Relaxed structures from a DFT study of interstitial P in YOF (R-3m)

They can include metastable forms and reference structures, such as a clean host or a free molecule. Learned potentials proposed many of the starting structures, and made any amorphous part.

A periodic cell (F22O22PY22, charge -3), relaxed in r2SCAN:
67
Lattice="7.5924 -6.5752 0 -7.5924 -2.1917 6.2998 -1.8981 -7.6711 -6.2998" pbc="T T T"
F -0.042 -8.728 -5.557
Y 1.958 -9.817 -4.556
Y 3.864 -13.148 -4.549
Y -1.871 -9.973 -4.315
O 0.209 -10.92 -4.058
O 2.06 -14.227 -3.993
O 3.816 -10.954 -3.933
O -1.815 -7.553 -3.947
O 0.19 -6.318 -2.416
O 0.21 -13.405 -2.337
O 5.69 -9.777 -2.309
O 1.901 -9.79 -2.213
O -3.744 -6.478 -2.196
Y 0.045 -11.237 -1.825
Y -3.985 -11.1 -1.77
Y 0.038 -4.197 -1.78
Y 3.78 -10.861 -1.704
Y -5.541 -7.751 -1.746
Y 1.924 -7.603 -1.748
Y 5.719 -7.594 -1.727
Y -1.718 -7.176 -1.734
P -1.939 -9.61 -1.617
F 0.008 -2.096 -0.762
F 1.933 -12.091 -0.718
F -7.563 -8.776 -0.653
F 3.861 -8.691 -0.707
F 1.904 -5.395 -0.662
F -5.845 -12.029 -0.65
F -1.832 -5.2 -0.591
F -1.489 -12.368 -0.492
F 0.14 -8.027 -0.468
F -4.466 -9.145 -0.335
F -3.735 -11.311 0.561
F 0.153 -10.809 0.552
F -2.131 -7.453 0.634
F -3.881 -4.313 0.642
F 0.082 -4.252 0.579
F -1.921 -14.319 0.724
F 5.811 -7.69 0.716
F 2.134 -7.522 0.691
F 3.882 -4.364 0.668
F -5.749 -7.504 0.783
Y -0.045 -8.797 1.64
Y -1.918 -12.029 1.71
Y -7.563 -8.712 1.671
Y 3.784 -8.688 1.706
Y -3.79 -8.637 1.723
Y -5.674 -5.388 1.711
Y -1.751 -5.382 1.847
Y 1.814 -5.422 1.775
O -0.007 -6.72 2.139
O -1.943 -9.825 2.247
O -7.612 -6.414 2.243
O -2.041 -3.246 2.248
O -5.633 -9.838 2.265
O 1.85 -9.787 2.271
O -3.821 -6.487 2.334
O 0.073 -4.436 3.141
O -3.885 -2.221 3.924
O -3.785 -8.717 4.007
O -0.031 -8.709 3.969
O -5.693 -5.386 3.979
O -2.018 -5.606 4.115
Y 0.037 -6.448 4.434
Y -3.864 -6.578 4.608
Y -5.757 -3.197 4.555
F -1.905 -7.727 5.659

A periodic cell (F22O22PY22, charge -3), relaxed in r2SCAN:
67
Lattice="7.5924 -6.5752 0 -7.5924 -2.1917 6.2998 -1.8981 -7.6711 -6.2998" pbc="T T T"
Y 3.774 -13.099 -4.564
Y -1.757 -9.693 -4.532
Y 1.856 -9.737 -4.547
Y 0.001 -6.491 -4.264
O 0.008 -11.004 -4.011
O 3.847 -10.962 -4.043
O -2.031 -7.515 -3.87
O 2.056 -7.474 -3.83
F -0.002 -8.69 -3.004
O 5.653 -9.853 -2.315
O 0.014 -12.995 -2.178
O -1.987 -9.878 -2.18
O 2.031 -9.863 -2.246
O -3.87 -6.577 -2.224
O 0.003 -6.417 -2.038
Y -3.785 -11.034 -1.752
Y 0.034 -10.822 -1.771
Y -5.726 -7.761 -1.758
Y 3.819 -10.986 -1.748
Y -1.889 -7.678 -1.709
Y 1.891 -7.65 -1.691
Y 5.667 -7.691 -1.726
Y 0.036 -4.271 -1.67
F -2.033 -12.131 -0.663
F 1.93 -11.989 -0.662
F 3.811 -8.737 -0.653
F -1.928 -5.444 -0.677
F 1.981 -5.381 -0.688
F -0.149 -2.243 -0.749
F -5.301 -12.322 -0.608
F -3.865 -8.716 -0.633
F 0.05 -8.747 -0.56
P -7.459 -10.491 0.306
F -1.658 -14.239 0.63
F -0.098 -11.011 0.591
F -5.886 -7.623 0.615
F -3.798 -10.875 0.745
F -1.885 -7.649 0.663
F 1.954 -7.564 0.674
F 5.72 -7.597 0.669
F -3.732 -4.362 0.665
F 0.055 -4.379 0.665
F 3.77 -4.427 0.777
Y -5.699 -5.505 1.63
Y -1.902 -12.042 1.706
Y -3.761 -8.739 1.745
Y -0.023 -8.705 1.707
Y 3.863 -8.747 1.696
Y -1.862 -5.416 1.671
Y 1.935 -5.48 1.798
O 1.869 -9.883 1.969
O -1.903 -9.86 2.247
O -3.804 -6.562 2.224
O -0.013 -6.529 2.218
O -1.816 -3.26 2.212
O 3.867 -6.571 2.297
O -7.581 -6.443 2.374
F 1.889 -7.638 3.587
O -0.176 -8.799 3.935
O -5.625 -5.455 3.932
O -1.839 -5.528 3.873
O -3.675 -2.334 3.903
O -3.711 -8.711 4.078
Y -5.771 -3.274 4.206
Y -3.755 -6.551 4.547
Y 0.032 -6.592 4.515
F -1.836 -7.534 5.673

A periodic cell (F22O22PY22, charge -2, atomic moments summing to 0.8 μB), relaxed in r2SCAN:
67
Lattice="7.5924 -6.5752 0 -7.5924 -2.1917 6.2998 -1.8981 -7.6711 -6.2998" pbc="T T T"
F -0.03 -8.73 -5.573
Y 3.863 -13.161 -4.563
Y 1.952 -9.836 -4.574
Y -1.871 -9.957 -4.358
O 0.197 -10.963 -4.069
O 3.821 -10.953 -3.96
O 1.947 -7.665 -4.044
O -1.828 -7.621 -3.956
O -1.918 -11.671 -2.759
O 0.159 -13.363 -2.413
O 0.143 -6.35 -2.413
O 5.686 -9.77 -2.295
O 1.929 -9.81 -2.237
O -3.748 -6.506 -2.236
Y 0.161 -11.237 -1.79
Y -4.019 -11.103 -1.79
Y -5.593 -7.735 -1.767
Y 1.913 -7.623 -1.768
Y -1.743 -7.266 -1.758
Y 0.031 -4.214 -1.767
Y 3.809 -10.873 -1.727
Y 5.716 -7.585 -1.726
P -1.895 -9.746 -1.618
F 1.959 -12.141 -0.707
F -5.832 -12.046 -0.661
F -7.565 -8.746 -0.669
F 3.832 -8.692 -0.697
F 1.886 -5.414 -0.68
F 0.01 -2.11 -0.741
F -1.826 -5.265 -0.635
F 0.106 -8.107 -0.506
F -1.259 -12.451 -0.379
F -4.317 -8.989 -0.418
F -3.735 -11.254 0.551
F 0.212 -10.728 0.573
F -2.081 -7.51 0.639
F 3.871 -4.39 0.646
F -3.88 -4.349 0.626
F -1.936 -14.362 0.741
F 5.791 -7.671 0.694
F 2.051 -7.562 0.711
F 0.057 -4.283 0.675
F -5.778 -7.538 0.803
Y -1.91 -12 1.717
Y -7.576 -8.71 1.669
Y -3.804 -8.668 1.719
Y -0.016 -8.715 1.682
Y 3.77 -8.709 1.691
Y 1.922 -5.453 1.706
Y -5.707 -5.391 1.72
Y -1.872 -5.413 1.78
O -0.016 -6.553 2.203
O -2.064 -3.268 2.206
O -1.914 -9.8 2.252
O 1.858 -9.782 2.298
O 3.923 -6.559 2.27
O -3.831 -6.509 2.302
O -7.624 -6.416 2.272
O -3.89 -2.198 3.934
O -3.798 -8.729 4.007
O -0.024 -8.666 3.982
O -5.693 -5.398 3.983
O -2.016 -5.6 4.053
Y 0.026 -6.421 4.485
Y -3.861 -6.586 4.582
Y -5.763 -3.198 4.56
F -1.903 -7.693 5.631

A periodic cell (F22O22PY22, atomic moments summing to 0.7 μB), relaxed in r2SCAN:
67
Lattice="7.5924 -6.5752 0 -7.5924 -2.1917 6.2998 -1.8981 -7.6711 -6.2998" pbc="T T T"
Y 3.733 -13.146 -4.586
Y 1.866 -10.071 -4.456
Y -1.902 -9.855 -4.49
Y -0.213 -6.45 -4.478
O -0.04 -11.084 -4.079
O -2.03 -7.621 -4.074
O 3.831 -10.986 -3.957
F 0.052 -8.705 -3.391
O 0.014 -13.146 -2.331
O -1.974 -9.911 -2.257
O 1.967 -9.906 -2.263
O -3.825 -6.584 -2.305
O 0.004 -6.434 -2.266
O 5.728 -9.774 -2.241
Y -0.03 -10.948 -1.772
Y -1.872 -7.685 -1.798
Y 1.823 -7.702 -1.795
Y 5.629 -7.605 -1.762
Y -3.849 -10.963 -1.707
Y 3.835 -10.978 -1.705
Y -5.711 -7.667 -1.735
Y 0.018 -4.3 -1.706
F -0.156 -15.281 -0.789
F -1.844 -12.09 -0.73
F 1.888 -12.011 -0.718
F -0.021 -8.761 -0.713
F -3.661 -8.662 -0.723
F 3.759 -8.721 -0.717
F -1.92 -5.468 -0.712
F 1.915 -5.415 -0.703
F 0.288 -2.059 -0.505
P -5.967 -10.008 0.488
F 1.857 -7.653 0.58
F 5.698 -7.699 0.612
F -0.054 -4.36 0.65
F -1.956 -14.208 0.686
F -3.684 -11.132 0.653
F -0.018 -10.93 0.653
F -1.831 -7.603 0.65
F -5.761 -7.48 0.693
F -3.792 -4.351 0.668
F 3.812 -4.398 0.689
Y -3.676 -8.641 1.626
Y -1.907 -12.019 1.742
Y 3.812 -8.751 1.672
Y -0.012 -8.744 1.687
Y 1.877 -5.538 1.689
Y -5.726 -5.438 1.677
Y -1.886 -5.425 1.709
O -5.535 -9.78 2.113
O -1.913 -9.818 2.239
O 1.886 -9.811 2.218
O -3.779 -6.525 2.239
O -0.008 -6.565 2.271
O 3.774 -6.595 2.256
O -7.643 -6.501 2.299
O -1.905 -3.256 2.278
O -3.859 -8.768 3.931
O -0.048 -8.781 3.948
O -5.722 -5.449 3.915
O -3.823 -2.187 3.936
O -1.909 -5.461 3.968
Y -5.726 -3.263 4.433
Y -3.826 -6.576 4.493
Y -0.02 -6.543 4.523
F -3.859 -4.523 5.491
F -1.939 -7.653 5.568

A periodic cell (F44O44PY44, charge -3), relaxed in r2SCAN:
133
Lattice="-1.8981 -1.0959 12.5995 -11.3886 2.1917 -6.2998 3.7962 -10.9587 -6.2998" pbc="T T T"
O -7.729 -8.601 -10.149
O -7.615 -4.361 -8.55
O -5.691 -7.506 -8.296
Y -7.562 -8.773 -7.979
Y -3.799 -8.776 -7.968
Y -5.693 -5.369 -7.922
F -9.527 -3.254 -7.011
F -1.857 -9.836 -6.939
F -7.668 -6.5 -6.883
F -3.722 -6.512 -6.908
F -3.771 -8.758 -5.581
F -7.62 -8.712 -5.612
F 0.002 -8.726 -5.595
F -5.711 -5.454 -5.582
F -1.854 -5.47 -5.593
F -9.546 -5.426 -5.597
F -7.615 -2.338 -5.591
Y -5.688 -9.865 -4.569
Y -1.89 -9.866 -4.557
Y -3.794 -6.576 -4.552
Y -9.486 -3.278 -4.556
Y 1.891 -9.818 -4.536
Y -7.593 -6.628 -4.469
Y 0.003 -6.571 -4.545
Y -5.731 -3.27 -4.547
Y -7.661 0.178 -4.544
O -9.473 -1.13 -4.056
O -5.637 -7.65 -4.019
O -1.895 -7.668 -3.992
O 1.914 -7.649 -3.991
O -7.602 -4.436 -3.957
O -3.822 -4.407 -4.018
O -5.696 -1.085 -4.022
F -9.477 1.179 -3.026
F -7.604 -8.798 -2.863
O -5.568 -10.024 -2.37
O -1.899 -9.864 -2.277
O -3.829 -6.618 -2.267
O -0.017 -6.591 -2.285
O -5.68 -3.287 -2.299
O -1.949 -3.337 -2.349
O -9.483 -3.24 -2.285
O -3.788 0.016 -2.272
O 1.837 -9.809 -2.206
O -11.474 -0.021 -2.228
O -7.481 -0.021 -2.204
O -7.596 -6.516 -2.129
Y -9.464 -7.769 -1.753
Y -9.478 -0.988 -1.8
Y 0.001 -10.939 -1.722
Y -5.749 -7.82 -1.735
Y -1.923 -7.679 -1.723
Y 1.896 -7.655 -1.688
Y -7.599 -4.358 -1.697
Y -3.822 -4.428 -1.741
Y -0.008 -4.388 -1.744
Y -1.94 -1.161 -1.746
Y -5.67 -1.103 -1.736
F -0.142 -2.326 -0.788
F -3.819 -8.765 -0.669
F -1.898 -5.481 -0.709
F -9.517 -5.407 -0.654
F -5.652 -5.438 -0.659
F -7.532 -2.211 -0.684
F -3.774 -2.229 -0.672
F -0.055 -8.745 -0.643
F -9.489 1.082 -0.564
F -9.421 -1.165 0.637
F -0.03 -10.946 0.683
F -9.371 -7.604 0.673
F -5.771 -7.609 0.694
F -1.907 -7.623 0.69
F -7.567 -4.392 0.692
F -3.747 -4.386 0.685
F -0.005 -4.418 0.694
F -5.63 -1.095 0.67
F -1.873 -1.057 0.695
Y -11.371 -2.256 1.637
Y -5.676 -5.467 1.74
Y -1.872 -5.423 1.747
Y -7.556 -2.197 1.695
Y -3.746 -2.178 1.734
Y 0.13 -2 1.739
Y -3.761 -8.719 1.774
Y -0.014 -8.733 1.752
Y -9.468 -5.475 1.751
O -11.409 -0.077 1.977
Y -7.575 -8.659 2.074
O -7.533 -0.027 2.235
O -1.878 -9.839 2.327
O 1.826 -9.815 2.259
O -0.013 -6.569 2.33
O -3.788 -6.542 2.311
O -9.457 -3.299 2.269
O -5.633 -3.291 2.261
O -1.882 -3.256 2.283
O -3.785 0.021 2.302
O -7.578 -6.445 2.406
O -5.52 -9.696 2.483
O -11.368 -2.239 3.915
O -7.529 -2.233 3.926
O 0.042 -8.771 4.042
O -5.663 -5.45 4.04
O -1.889 -5.467 4.015
O -3.795 -2.17 4.007
O -3.706 -8.715 4.104
Y -11.504 -0.055 4.204
Y -5.668 -3.278 4.547
Y -1.865 -9.843 4.594
Y -3.775 -6.563 4.589
Y 0.032 -6.562 4.571
Y -9.478 -3.271 4.558
Y -1.905 -3.284 4.555
Y -7.578 -0.066 4.575
F -3.813 -4.385 5.608
F -0.003 -4.404 5.602
F -7.589 -4.328 5.621
F -5.689 -1.117 5.636
F -1.931 -1.077 5.624
F 0.027 -10.93 5.662
F -1.833 -7.632 5.65
F -9.156 -1.344 5.703
P -11.302 0.596 6.566
F -1.972 -3.324 6.945
F 0.004 -6.586 7.009
F -5.725 -3.319 6.965
F -7.549 0.08 7.032
Y -3.825 -4.393 8.015
Y -5.73 -1.086 8.046
Y -1.945 -1.069 7.976
O -3.868 -2.222 8.529
O -1.902 -5.485 8.585
O -2.095 -1.177 10.194

A periodic cell (F44O44PY44, charge -1), relaxed in r2SCAN:
133
Lattice="-1.8981 -1.0959 12.5995 -11.3886 2.1917 -6.2998 3.7962 -10.9587 -6.2998" pbc="T T T"
O -7.599 -8.773 -10.301
O -7.582 -4.405 -8.589
O -5.7 -7.7 -8.548
Y -7.609 -8.8 -8.002
Y -3.793 -8.781 -8.02
Y -5.697 -5.499 -7.985
F -1.737 -9.905 -7.048
F -9.473 -3.3 -6.961
F -3.632 -6.714 -6.908
F -7.56 -6.41 -6.897
F -3.743 -9.449 -5.889
F -8.084 -8.566 -5.786
F -5.348 -5.177 -5.752
F 0.054 -8.773 -5.612
F -9.614 -5.457 -5.606
F -1.82 -5.374 -5.624
F -7.613 -2.21 -5.559
F -9.495 1.087 -5.606
P -5.686 -7.762 -4.562
Y 0.061 -6.585 -4.56
Y -9.514 -3.254 -4.551
Y -5.681 -3.275 -4.556
Y -7.601 -0.009 -4.556
Y -1.947 -9.864 -4.544
Y 1.884 -9.877 -4.543
Y -7.898 -6.502 -4.513
Y -3.565 -6.362 -4.533
O -1.789 -7.647 -4.052
O 1.919 -7.687 -3.988
O -7.62 -4.368 -4.021
O -9.505 -1.09 -3.995
O -5.698 -1.076 -3.999
O -3.719 -4.242 -3.932
O -4.391 -8.399 -3.668
O -1.902 -9.851 -2.281
O 1.9 -9.861 -2.262
O -7.654 -6.571 -2.272
O 0.019 -6.577 -2.272
O -9.502 -3.304 -2.291
O -5.705 -3.284 -2.284
O -1.838 -3.254 -2.256
O -11.434 -0.028 -2.329
O -7.618 -0.012 -2.269
O -3.761 -0.024 -2.321
O -5.736 -10.033 -2.224
O -3.725 -6.427 -2.22
Y -5.643 -7.726 -1.808
Y -1.911 -7.667 -1.756
Y -9.515 -7.677 -1.683
Y 1.901 -7.674 -1.722
Y -7.584 -4.397 -1.727
Y 0.01 -4.393 -1.709
Y -3.777 -4.321 -1.688
Y -9.518 -1.113 -1.737
Y -5.695 -1.089 -1.728
Y -1.882 -1.085 -1.727
F -7.592 -8.77 -0.682
F -3.808 -8.767 -0.707
F -0.028 -8.773 -0.683
F -9.515 -5.483 -0.662
F -5.716 -5.495 -0.687
F -7.575 -2.228 -0.693
F -3.784 -2.167 -0.677
F 0.004 -2.191 -0.651
F -1.841 -5.451 -0.636
F -9.739 0.946 -0.622
F -0.005 -10.952 0.678
F -9.498 -7.687 0.706
F -5.691 -7.696 0.666
F -1.931 -7.674 0.675
F -7.599 -4.439 0.686
F -3.809 -4.392 0.685
F 0.02 -4.372 0.71
F -9.451 -1.288 0.67
F -5.681 -1.14 0.676
F -1.906 -1.094 0.701
Y -7.6 -8.787 1.744
Y -3.819 -8.785 1.723
Y -0.089 -8.759 1.749
Y -5.694 -5.538 1.73
Y -1.914 -5.481 1.732
Y -11.407 -2.245 1.75
Y -3.819 -2.192 1.741
Y -0.023 -2.191 1.738
Y -9.475 -5.509 1.755
Y -7.55 -2.314 1.755
Y -9.365 0.7 1.754
O -11.418 -0.065 2.249
O -5.709 -9.877 2.287
O -1.922 -9.877 2.287
O -7.584 -6.61 2.302
O -3.797 -6.592 2.283
O -0.03 -6.561 2.302
O -5.681 -3.368 2.294
O -9.496 -3.336 2.317
O -1.926 -3.302 2.276
O -3.807 -0.001 2.299
O 1.744 -9.848 2.385
O -7.479 -0.217 2.379
O -3.793 -8.791 3.977
O -0.045 -8.741 4.043
O -5.694 -5.537 4.036
O -1.917 -5.492 4.008
O -7.587 -2.253 4.03
O -11.39 -2.211 4.023
O -3.844 -2.205 3.976
Y -1.9 -9.881 4.571
Y -3.789 -6.604 4.559
Y -0.018 -6.574 4.572
Y -9.485 -3.305 4.582
Y -5.704 -3.329 4.577
Y -1.935 -3.299 4.552
Y -11.411 -0.028 4.578
Y -7.581 -0.043 4.594
Y -3.813 -0.006 4.566
F -1.999 -1.205 5.549
F 0.009 -10.975 5.622
F -1.93 -7.68 5.633
F -3.81 -4.366 5.603
F -0.023 -4.389 5.609
F -7.635 -4.298 5.583
F -5.691 -1.102 5.619
F -9.482 -1.178 5.675
F 0.001 -6.587 6.984
F -5.697 -3.274 6.982
F -1.903 -3.318 6.983
F -7.597 0.002 6.992
Y -5.69 -1.102 8.034
Y -1.898 -1.086 8.035
Y -3.748 -4.326 8.058
O -1.887 -5.493 8.622
O -3.784 -2.174 8.587
O -1.889 -1.101 10.312

A periodic cell (F44O44PY44, charge +1), relaxed in r2SCAN:
133
Lattice="-1.8981 -1.0959 12.5995 -11.3886 2.1917 -6.2998 3.7962 -10.9587 -6.2998" pbc="T T T"
O -7.591 -8.769 -10.311
O -5.681 -7.689 -8.577
O -7.607 -4.394 -8.586
Y -7.578 -8.772 -8.045
Y -3.789 -8.815 -8.031
Y -5.705 -5.503 -8.016
F -1.888 -9.904 -6.994
F -7.566 -6.557 -6.963
F -3.794 -6.594 -6.959
F -9.529 -3.282 -7.015
F -9.53 -5.493 -5.65
F -3.786 -8.767 -5.602
F -0.006 -8.764 -5.616
F -7.544 -8.749 -5.633
F -1.941 -5.422 -5.599
F -7.647 -2.21 -5.63
F -9.52 1.067 -5.641
F -5.635 -5.45 -5.537
Y -1.895 -9.877 -4.574
Y -7.599 -6.588 -4.569
Y -0.002 -6.581 -4.577
Y -9.564 -3.3 -4.588
Y -5.897 -3.303 -4.615
Y -7.595 -0.015 -4.563
Y 1.903 -9.852 -4.548
Y -3.799 -6.619 -4.539
O -7.692 -4.414 -4.056
O -5.687 -7.689 -4.001
O -1.912 -7.661 -4.01
O 1.878 -7.664 -4.007
O -5.711 -1.16 -4.032
O -9.501 -1.109 -4.023
O -3.784 -4.306 -3.887
P -3.43 -2.839 -3.145
O -1.97 -3.247 -2.42
O -5.685 -9.888 -2.289
O -1.896 -9.859 -2.303
O 1.912 -9.85 -2.284
O -7.596 -6.59 -2.297
O -3.837 -6.605 -2.259
O -0.022 -6.558 -2.305
O -5.897 -3.418 -2.267
O -9.543 -3.299 -2.314
O -7.561 -0.053 -2.295
O -11.374 0 -2.318
O -3.753 -0.028 -2.273
Y 0.018 -4.402 -1.767
Y -5.727 -7.734 -1.721
Y -1.905 -7.69 -1.732
Y 1.888 -7.672 -1.731
Y -9.487 -7.636 -1.727
Y -7.714 -4.418 -1.719
Y -5.663 -1.202 -1.742
Y -9.482 -1.111 -1.748
Y -1.789 -0.931 -1.701
Y -4.017 -4.555 -1.423
F -0.063 -2.225 -0.762
F -7.575 -8.768 -0.662
F -3.801 -8.799 -0.678
F -0.024 -8.751 -0.71
F -9.541 -5.499 -0.673
F -1.941 -5.425 -0.711
F -7.631 -2.214 -0.667
F -9.473 1.067 -0.691
F -5.803 -5.573 -0.59
F -3.804 -2.282 -0.499
F 0.018 -10.931 0.651
F -9.486 -7.669 0.696
F -5.692 -7.715 0.722
F -1.922 -7.667 0.67
F -7.627 -4.412 0.704
F -0.023 -4.391 0.654
F -9.491 -1.104 0.687
F -5.712 -1.1 0.69
F -1.871 -1.057 0.668
F -3.842 -4.478 0.801
Y -7.592 -8.786 1.744
Y -3.801 -8.819 1.733
Y -0.022 -8.792 1.725
Y -9.501 -5.493 1.749
Y -1.91 -5.51 1.748
Y -11.333 -2.192 1.722
Y -7.589 -2.202 1.722
Y 0.005 -2.192 1.719
Y -9.465 1.077 1.73
Y -5.731 -5.524 1.802
Y -3.806 -2.171 1.765
O -5.707 -9.904 2.295
O -1.902 -9.919 2.281
O 1.903 -9.833 2.287
O -7.612 -6.601 2.324
O -3.81 -6.625 2.315
O -0.032 -6.6 2.277
O -9.488 -3.299 2.294
O -5.702 -3.305 2.277
O -1.899 -3.287 2.256
O -11.363 -0.003 2.293
O -7.584 -0.013 2.295
O -3.788 0.006 2.294
O -3.803 -8.802 4.01
O -0.024 -8.774 3.999
O -5.709 -5.494 4.042
O -1.899 -5.49 3.986
O -11.392 -2.202 4.002
O -7.596 -2.204 4.004
O -3.788 -2.183 4.02
Y -3.805 -6.617 4.547
Y -5.707 -3.279 4.531
Y -1.864 -3.275 4.496
Y -1.916 -9.881 4.554
Y -0.033 -6.587 4.561
Y -9.493 -3.296 4.552
Y -11.361 -0.012 4.562
Y -7.576 -0.016 4.572
Y -3.791 0.008 4.574
F -3.724 -4.391 5.501
F 0.016 -10.924 5.617
F -1.935 -7.666 5.623
F -7.647 -4.405 5.622
F 0.01 -4.398 5.592
F -9.492 -1.115 5.611
F -5.686 -1.082 5.605
F -1.869 -1.075 5.59
F -5.654 -3.327 6.801
F -1.783 -3.237 6.89
F -0.009 -6.579 6.983
F -7.59 -0.049 6.995
Y -3.558 -4.282 7.722
Y -5.639 -1.186 8.033
Y -1.808 -1.023 8.002
O -3.599 -2.077 8.547
O -1.872 -5.458 8.557
O -1.828 -1.037 10.335

A periodic cell (F44O44PY44, charge +3), relaxed in r2SCAN:
133
Lattice="-1.8981 -1.0959 12.5995 -11.3886 2.1917 -6.2998 3.7962 -10.9587 -6.2998" pbc="T T T"
O -7.616 -8.775 -10.314
O -5.697 -7.674 -8.563
O -7.586 -4.349 -8.604
Y -7.609 -8.804 -8.061
Y -5.637 -5.443 -8.126
Y -3.812 -8.768 -8.02
F -7.594 -6.518 -7.201
F -3.763 -6.574 -6.993
F -9.473 -3.293 -6.972
F -1.984 -9.819 -6.925
F -7.611 -8.844 -5.76
F -9.59 -5.489 -5.682
F -5.6 -5.471 -5.678
F -0.032 -8.759 -5.601
F -1.887 -5.476 -5.619
F -7.577 -2.154 -5.599
F -9.484 1.071 -5.582
F -3.985 -8.646 -5.437
Y -7.591 -6.149 -5.11
Y -1.905 -9.862 -4.55
Y 0.02 -6.557 -4.595
Y -3.683 -6.504 -4.609
Y -9.534 -3.194 -4.567
Y -5.643 -3.195 -4.562
Y -7.593 0.019 -4.561
Y 1.854 -9.882 -4.51
O 1.892 -7.655 -4.034
O -8.927 -7.578 -3.956
O -6.239 -7.588 -3.988
O -1.884 -7.638 -4.027
O -3.781 -4.373 -4.008
O -7.594 -4.343 -4.041
O -9.508 -1.084 -3.999
O -5.669 -1.07 -3.989
P -7.577 -8.006 -3.163
O -3.854 -6.647 -2.362
O 1.875 -9.854 -2.275
O -5.56 -9.79 -2.274
O -1.905 -9.843 -2.302
O -0.003 -6.55 -2.314
O -9.462 -3.284 -2.291
O -5.71 -3.289 -2.296
O -1.9 -3.292 -2.291
O -11.396 0 -2.292
O -7.591 -0.007 -2.293
O -3.814 0.026 -2.257
O -7.567 -6.768 -2.13
Y -1.856 -7.665 -1.761
Y 1.859 -7.629 -1.832
Y -3.794 -4.373 -1.741
Y 0.015 -4.356 -1.74
Y -7.59 -4.318 -1.714
Y -9.496 -1.079 -1.731
Y -5.708 -1.078 -1.711
Y -1.937 -1.122 -1.724
Y -9.696 -7.729 -1.419
Y -5.471 -7.736 -1.415
F -0.045 -8.768 -0.695
F -9.457 -5.515 -0.708
F -5.697 -5.516 -0.696
F -1.944 -5.508 -0.723
F -7.591 -2.204 -0.685
F -3.813 -2.216 -0.704
F 0.004 -2.137 -0.712
F -9.441 1.068 -0.676
F -3.682 -8.754 -0.581
F -7.597 -8.807 -0.519
F -1.861 -7.637 0.726
F -7.584 -4.381 0.657
F -3.806 -4.388 0.67
F -0.019 -4.368 0.659
F -9.496 -1.101 0.691
F -5.684 -1.088 0.681
F -1.925 -1.096 0.685
F -9.528 -7.666 0.779
F -5.651 -7.684 0.775
F 0.216 -10.807 0.897
Y -0.11 -8.68 1.717
Y -5.666 -5.442 1.746
Y -1.911 -5.449 1.732
Y -11.373 -2.223 1.748
Y -7.566 -2.201 1.746
Y -3.803 -2.188 1.736
Y -0.017 -2.181 1.717
Y -9.487 0.975 1.706
Y -7.601 -8.8 1.798
Y -3.793 -8.771 1.812
Y -9.47 -5.438 1.756
O -5.691 -9.861 2.329
O -1.903 -9.837 2.312
O -7.568 -6.565 2.266
O -3.781 -6.566 2.299
O 0.009 -6.542 2.306
O -9.463 -3.265 2.309
O -5.693 -3.284 2.294
O -1.907 -3.281 2.289
O -11.379 -0.036 2.312
O -7.596 -0.023 2.272
O -3.822 0.002 2.316
O -3.789 -8.764 4.045
O 0.053 -8.828 3.964
O -5.661 -5.459 4.001
O -1.882 -5.472 4.007
O -11.385 -2.165 4.025
O -7.549 -2.177 4.044
O -3.809 -2.189 4.001
Y -1.938 -9.863 4.599
Y -3.77 -6.557 4.558
Y 0.011 -6.542 4.564
Y -9.48 -3.251 4.581
Y -5.672 -3.283 4.581
Y -1.904 -3.283 4.556
Y -7.545 -0.02 4.588
Y -3.798 0.001 4.566
Y -11.384 0.073 4.568
F -1.843 -7.673 5.594
F -7.593 -4.392 5.627
F -3.779 -4.377 5.634
F 0.008 -4.39 5.608
F -1.971 -1.12 5.616
F -9.494 -1.042 5.593
F -0.083 -10.958 5.705
F -5.593 -1.023 5.701
F 0.047 -6.574 6.975
F -5.698 -3.268 6.99
F -1.872 -3.279 7.004
F -7.593 0.003 7.003
Y -3.778 -4.373 8.031
Y -1.891 -1.203 8.006
Y -5.691 -1.071 8.065
O -1.888 -5.472 8.579
O -3.802 -2.201 8.577
O -2.016 -1.025 10.316
